Computed properties of Ca2Zn2AsPH2 (Cm)

This crystal was modelled from CaCdPH (P63mc) by replacing Cd by Zn, then replacing 50% of the P by As in an ordered pattern.

Method
Structure relaxed by r2SCAN in the program VASP. Also run on that structure: G0W0@PBEsol (VASP). Relaxed separately: PBEsol (GPAW).

Computing times, on virtual CPUs of a shared Intel Xeon server
Method | k-points | One run
r2SCAN (VASP) | 6×6×6 | not given
r2SCAN (GPAW) | 6×6×6 | 19 min on 8 CPUs
PBEsol (GPAW) | 6×6×6 | 6.5 min on 8 CPUs
MGGAC (VASP) | 6×6×6 | not given
HSE06 (VASP) | 4×4×4 | not given
G0W0@PBEsol (VASP) | 2×2×2 | not given
evGW0@r2SCAN (VASP) | 2×2×2 | not given
One run is the wall time to compute the 16-atom cell from scratch, at fixed geometry with those k-points, plus any analysis of its bands, orbitals and charges, which differs between methods.

The G0W0@PBEsol gap is rough, as its basis and k-mesh aren't fully converged. The formation energy's elemental references include orthorhombic P.

Structure
The crystal is monoclinic (Cm). Its primitive cell in POSCAR format:
Ca2Zn2AsPH2
1.0
-4.0597 0 0
0 7.0341 0.0013
-2.0299 -3.5188 -9.6683
H As P Ca Zn
4 2 2 4 4
Direct
0.0353 0.9624 0.9295
0.5347 0.4676 0.9305
0.2848 0.7099 0.4305
0.7853 0.221 0.4295
0.1581 0.1742 0.6838
0.9075 0.7603 0.185
0.657 0.6762 0.6861
0.4076 0.2591 0.1847
0.0006 0.3306 0.9989
0.5012 0.835 0.9976
0.7509 0.9127 0.4982
0.2508 0.4175 0.4984
0.1225 0.869 0.755
0.6216 0.3856 0.7567
0.372 0.6203 0.256
0.8722 0.1368 0.2557

Properties
Method | Band gap (eV) | Formation energy (eV/atom) | Volume per atom (Å³) | Harmonic-mean hole mass (m_e)
r2SCAN | 1.24 | −0.817 | 17.25 | 0.40
G0W0@PBEsol | 1.66 | n/a | n/a | n/a
PBEsol | 0.75 | −0.705 | 16.75 | n/a

In r2SCAN the gap is indirect; the valence edge is mainly As p, H s and P p. The self-consistent evGW0@r2SCAN in the program VASP gives a band gap of 1.97 eV.

Stability
At 0 K, the machine-learned potential PET-OMat-S finds no imaginary vibration in a supercell of 32 atoms.